Relaxed structures: Sc2N

Films of Sc2N with (11-20) faces were cut to different thicknesses. Each has the bulk's composition, and bare surfaces. The in-plane lattice was held at the bulk's, and all atoms relaxed.

Sc2N (R-3m), relaxed in PBEsol:
{"group": "R-3m", "cell": {"a": 3.191, "c": 31.981}, "sites": [["N", "3a", 0, 0, 0], ["N", "3b", 0, 0, 0.5], ["Sc", "6c", 0, 0, 0.1288], ["Sc", "6c", 0, 0, 0.2955]]}

The (11-20) surface of Sc2N (R-3m), 4.8 Å film, relaxed in r2SCAN:
18
Lattice="10.8921 -0.0052 0 -0.9504 5.499 0 0 0 16.1913" pbc="T T F"
Sc 0.906 1.284 6.456
Sc 6.317 1.801 6.521
Sc 3.625 3.693 6.521
Sc 9.036 4.21 6.456
N 5.446 -0.003 6.663
N -0.475 2.749 6.652
N 0 0 8.096
Sc 4.009 0.756 8.096
Sc 9.314 1.584 8.096
N 4.971 2.747 8.096
Sc 0.628 3.91 8.096
Sc 5.933 4.737 8.096
N 5.446 -0.003 9.529
N -0.475 2.749 9.539
Sc 0.906 1.284 9.735
Sc 6.317 1.801 9.67
Sc 3.625 3.693 9.67
Sc 9.036 4.21 9.735

The (11-20) surface of Sc2N (R-3m), 4.8 Å film, relaxed in PBEsol:
18
Lattice="10.8183 0 0 -0.9414 5.4467 0 0 0 16.1913" pbc="T T F"
Sc 0.912 1.251 6.516
Sc 6.261 1.816 6.549
Sc 3.616 3.631 6.549
Sc 8.965 4.196 6.516
N 5.409 0 6.649
N -0.471 2.723 6.631
N 0 0 8.096
Sc 4.001 0.727 8.096
Sc 9.257 1.609 8.096
N 4.938 2.723 8.096
Sc 0.62 3.838 8.096
Sc 5.876 4.719 8.096
N 5.409 0 9.542
Sc 6.261 1.816 9.642
N -0.471 2.723 9.56
Sc 3.616 3.631 9.642
Sc 0.912 1.251 9.675
Sc 8.965 4.196 9.675

The (11-20) surface of Sc2N (R-3m), 6.4 Å film, relaxed in r2SCAN:
24
Lattice="10.8921 -0.0052 0 -0.9504 5.499 0 0 0 17.7869" pbc="T T F"
Sc 0.911 1.293 6.461
Sc 6.304 1.79 6.493
Sc 3.637 3.704 6.493
Sc 9.031 4.201 6.461
N 5.446 -0.003 6.749
N -0.475 2.749 6.706
N 4.971 2.747 7.934
N 0 0 7.957
Sc 4.029 0.744 8.149
Sc 9.332 1.602 8.139
Sc 0.609 3.891 8.139
Sc 5.913 4.75 8.149
Sc 1.085 1.142 9.648
Sc 6.388 2 9.638
Sc 3.553 3.493 9.638
Sc 8.857 4.352 9.648
N -0.475 2.749 9.83
N 5.446 -0.003 9.853
N 4.971 2.747 11.038
N 0 0 11.081
Sc 4.113 0.955 11.294
Sc 9.506 1.452 11.326
Sc 0.435 4.042 11.326
Sc 5.829 4.539 11.294

The (11-20) surface of Sc2N (R-3m), 6.4 Å film, relaxed in PBEsol:
24
Lattice="10.8183 0 0 -0.9414 5.4467 0 0 0 17.7869" pbc="T T F"
Sc 0.914 1.269 6.509
Sc 6.259 1.792 6.521
Sc 3.618 3.655 6.521
Sc 8.963 4.178 6.509
N 5.409 0 6.719
N -0.471 2.723 6.682
N 0 0 7.977
N 4.938 2.723 7.964
Sc 4.023 0.719 8.166
Sc 9.278 1.614 8.15
Sc 0.599 3.832 8.15
Sc 5.854 4.728 8.166
Sc 1.069 1.109 9.637
Sc 6.325 2.005 9.621
Sc 3.552 3.442 9.621
Sc 8.808 4.338 9.637
N 5.409 0 9.823
N -0.471 2.723 9.81
N 0 0 11.104
N 4.938 2.723 11.068
Sc 4.089 0.932 11.266
Sc 9.433 1.454 11.278
Sc 0.443 3.992 11.278
Sc 5.788 4.515 11.266

The (11-20) surface of Sc2N (R-3m), 8.0 Å film, relaxed in r2SCAN:
30
Lattice="10.8921 -0.0052 0 -0.9504 5.499 0 0 0 19.3825" pbc="T T F"
Sc 0.894 1.276 6.426
Sc 9.047 4.218 6.426
Sc 6.296 1.799 6.48
Sc 3.645 3.695 6.48
N 5.446 -0.003 6.697
N -0.475 2.749 6.676
N 4.971 2.747 7.943
N 0 0 7.96
Sc 4.04 0.738 8.128
Sc 9.339 1.605 8.117
Sc 0.603 3.889 8.117
Sc 5.902 4.755 8.128
N 5.446 -0.003 9.691
Sc 1.042 1.097 9.691
Sc 6.337 2.03 9.691
N -0.475 2.749 9.691
Sc 3.604 3.463 9.691
Sc 8.9 4.397 9.691
Sc 4.04 0.738 11.254
Sc 9.339 1.605 11.266
Sc 0.603 3.889 11.266
Sc 5.902 4.755 11.254
N 0 0 11.423
N 4.971 2.747 11.44
N 5.446 -0.003 12.685
N -0.475 2.749 12.706
Sc 6.296 1.799 12.903
Sc 3.645 3.695 12.903
Sc 0.894 1.276 12.956
Sc 9.047 4.218 12.956

The (11-20) surface of Sc2N (R-3m), 8.0 Å film, relaxed in PBEsol:
30
Lattice="10.8183 0 0 -0.9414 5.4467 0 0 0 19.3825" pbc="T T F"
Sc 0.905 1.257 6.496
Sc 6.259 1.798 6.528
Sc 3.617 3.649 6.528
Sc 8.972 4.19 6.496
N 5.409 0 6.692
N -0.471 2.723 6.676
N 0 0 7.987
N 4.938 2.723 7.973
Sc 4.026 0.723 8.147
Sc 9.282 1.606 8.136
Sc 0.595 3.841 8.136
Sc 5.851 4.723 8.147
N 5.409 0 9.691
Sc 1.031 1.091 9.691
Sc 6.289 2.016 9.691
N -0.471 2.723 9.691
Sc 3.588 3.431 9.691
Sc 8.846 4.355 9.691
Sc 4.026 0.723 11.235
Sc 9.282 1.606 11.246
Sc 0.595 3.841 11.246
Sc 5.851 4.723 11.235
N 0 0 11.395
N 4.938 2.723 11.409
N 5.409 0 12.69
N -0.471 2.723 12.706
Sc 0.905 1.257 12.887
Sc 6.259 1.798 12.854
Sc 3.617 3.649 12.854
Sc 8.972 4.19 12.887

The (11-20) surface of Sc2N (R-3m), 9.6 Å film, relaxed in r2SCAN:
36
Lattice="10.8921 -0.0052 0 -0.9504 5.499 0 0 0 20.9782" pbc="T T F"
Sc 0.898 1.277 6.412
Sc 9.043 4.217 6.412
Sc 6.299 1.8 6.476
Sc 3.642 3.693 6.476
N 5.446 -0.003 6.707
N -0.475 2.749 6.675
N 4.971 2.747 7.936
N 0 0 7.954
Sc 4.038 0.734 8.121
Sc 9.338 1.605 8.104
Sc 0.604 3.889 8.104
Sc 5.904 4.76 8.121
N 5.446 -0.003 9.703
Sc 1.041 1.112 9.674
Sc 6.34 2.021 9.672
N -0.475 2.749 9.702
Sc 3.601 3.473 9.672
Sc 8.9 4.382 9.674
N 0 0 11.276
Sc 4.077 0.724 11.306
Sc 9.376 1.632 11.304
N 4.971 2.747 11.275
Sc 0.566 3.862 11.304
Sc 5.865 4.77 11.306
Sc 1.079 1.14 12.874
Sc 6.379 2.01 12.857
Sc 3.562 3.484 12.857
Sc 8.863 4.354 12.874
N 5.446 -0.003 13.042
N -0.475 2.749 13.025
N 0 0 14.303
N 4.971 2.747 14.271
Sc 4.118 0.944 14.502
Sc 5.824 4.55 14.502
Sc 9.518 1.467 14.566
Sc 0.423 4.027 14.566

The (11-20) surface of Sc2N (R-3m), 9.6 Å film, relaxed in PBEsol:
36
Lattice="10.8183 0 0 -0.9414 5.4467 0 0 0 20.9782" pbc="T T F"
Sc 0.907 1.258 6.486
Sc 6.263 1.798 6.531
Sc 3.614 3.648 6.531
Sc 8.97 4.189 6.486
N 5.409 0 6.708
N -0.471 2.723 6.681
N 0 0 7.984
N 4.938 2.723 7.969
Sc 9.282 1.609 8.134
Sc 0.595 3.838 8.134
Sc 4.024 0.716 8.151
Sc 5.852 4.731 8.151
N 5.409 0 9.709
Sc 1.028 1.104 9.679
Sc 6.29 2.005 9.677
N -0.471 2.723 9.709
Sc 3.586 3.441 9.677
Sc 8.848 4.343 9.679
N 0 0 11.269
Sc 4.057 0.718 11.302
Sc 9.319 1.62 11.299
N 4.938 2.723 11.269
Sc 0.558 3.827 11.299
Sc 5.82 4.729 11.302
Sc 1.066 1.114 12.844
Sc 6.323 2.008 12.827
Sc 3.554 3.439 12.827
Sc 8.811 4.332 12.844
N 5.409 0 13.009
N -0.471 2.723 12.994
N 0 0 14.297
N 4.938 2.723 14.27
Sc 4.084 0.925 14.447
Sc 5.793 4.522 14.447
Sc 9.441 1.466 14.493
Sc 0.436 3.981 14.493
